Relaxed structures: Li4FeN2

In Li4FeN2, every N atom was replaced by P or As. Each began in the structure of Li4FeN2, and the atoms and the lattice relaxed within its symmetry.

Li4FeN2 (Immm), spin-polarized, relaxed in PBEsol (VASP) (doubtful):
{"group": "Immm", "cell": {"a": 3.352, "b": 5.11, "c": 9.651}, "sites": [["Fe", "2a", 0, 0, 0], ["Li", "8l", 0, 0.2587, 0.3401], ["N", "4i", 0, 0, 0.1782]]}

Li4FeN2 (Immm), spin-polarized, relaxed in LDA (our DFT code) (doubtful):
{"group": "Immm", "cell": {"a": 3.254, "b": 5.025, "c": 9.446}, "sites": [["Fe", "2a", 0, 0, 0], ["Li", "8l", 0, 0.2577, 0.3419], ["N", "4i", 0, 0, 0.1781]]}

Li4FeP2 (Immm), spin-polarized, unstable to distortion according to a learned potential, relaxed in LDA (our DFT code):
{"group": "Immm", "cell": {"a": 3.901, "b": 6.375, "c": 10.798}, "sites": [["Fe", "2a", 0, 0, 0], ["Li", "8l", 0, 0.2769, 0.3528], ["P", "4i", 0, 0, 0.1956]]}

Li4FeP2 (Immm), spin-polarized, unstable to distortion according to a learned potential, relaxed in r2SCAN (our DFT code):
{"group": "Immm", "cell": {"a": 4.138, "b": 6.696, "c": 11.465}, "sites": [["Fe", "2a", 0, 0, 0], ["Li", "8l", 0, 0.2895, 0.3312], ["P", "4i", 0, 0, 0.1916]]}

Li4FeAs2 (Immm), spin-polarized, unstable to distortion according to a learned potential, relaxed in LDA (our DFT code):
{"group": "Immm", "cell": {"a": 3.978, "b": 6.719, "c": 10.882}, "sites": [["As", "4i", 0, 0, 0.2035], ["Fe", "2a", 0, 0, 0], ["Li", "8l", 0, 0.2827, 0.3552]]}

Li4FeAs2 (Immm), spin-polarized, unstable to distortion according to a learned potential, relaxed in r2SCAN (our DFT code):
{"group": "Immm", "cell": {"a": 4.242, "b": 7.097, "c": 11.446}, "sites": [["As", "4i", 0, 0, 0.2007], ["Fe", "2a", 0, 0, 0], ["Li", "8l", 0, 0.2955, 0.3326]]}
